Crystal record: Rh3Pt12Cu (P4/mmm)

The starting structure is a calculated one from the Alexandria database (agm005872128).

How was it computed?
Our DFT code relaxed the cell in PBEsol, with our DFT code's soft PAW datasets, plane waves to 420 eV, Gaussian smearing of 0.1 eV. A copy was also relaxed with the machine-learned potential PET-OMat-S, r2SCAN (our DFT code) and the hybrid HSE06 (our DFT code).

Computing times, on virtual CPUs of a shared AMD EPYC server
Method | k-points | One run
PBEsol (our DFT code) | 8×8×2 | 59 s on 1 CPU
r2SCAN (our DFT code) | 8×8×2 | 63 s on 1 CPU
TM (VASP) | 8×8×2 | not given
HSE06 (our DFT code) | 8×8×2 | 63 s on 8 CPUs
PET-OMat-S | n/a | under 1 s on 1 CPU
PBEsol+DMFT (w2dynamics) | 10×10×2 | not given
One run is the wall time to compute the 16-atom cell from scratch, at fixed geometry with those k-points, plus any analysis of its bands, orbitals and charges, which differs between methods. DMFT's k-points and times are for primitive cells, which can have fewer atoms, and one run covers its bands and all the iterations of its loop.

HSE06 tends to make a metal's bands too wide and its moments too large, so a GGA is often nearer to measurement. The density of states is a broadened average over interpolated bands, and can be 20% or more from the value at the Fermi level itself.

Where are the atoms?
The crystal is tetragonal (P4/mmm). Its primitive cell in POSCAR format:
Rh3Pt12Cu
1.0
3.8766 0 0
0 3.8766 0
0 0 15.4676
Cu Rh Pt
1 3 12
Direct
0 0 0.5
0 0 0
0 0 0.2501
0 0 0.7499
0.5 0.5 0
0.5 0.5 0.5
0.5 0.5 0.2524
0.5 0.5 0.7476
0 0.5 0.1258
0 0.5 0.8742
0.5 0 0.1258
0.5 0 0.8742
0 0.5 0.3776
0 0.5 0.6224
0.5 0 0.3776
0.5 0 0.6224

What does the calculation predict?
Property | Method and value
Formation energy (eV/atom) | PBEsol gives −0.031, PET-OMat-S gives −0.042, r2SCAN gives −0.039, HSE06 gives −0.039
Bulk modulus (GPa) | PBEsol gives 283, PET-OMat-S gives 230, r2SCAN gives 267
Density of states within 0.4 eV of E_F (states/eV per atom) | PBEsol gives 1.42, r2SCAN gives 1.38, HSE06 gives 1.05
Shear modulus (GPa) | PBEsol gives 94, PET-OMat-S gives 68, r2SCAN gives 82

What is known of its stability?
At 0 K, PBEsol finds no imaginary vibration at the zone centre, though HSE06 finds it unstable, with imaginary vibration at the zone centre (down to 30i cm⁻¹).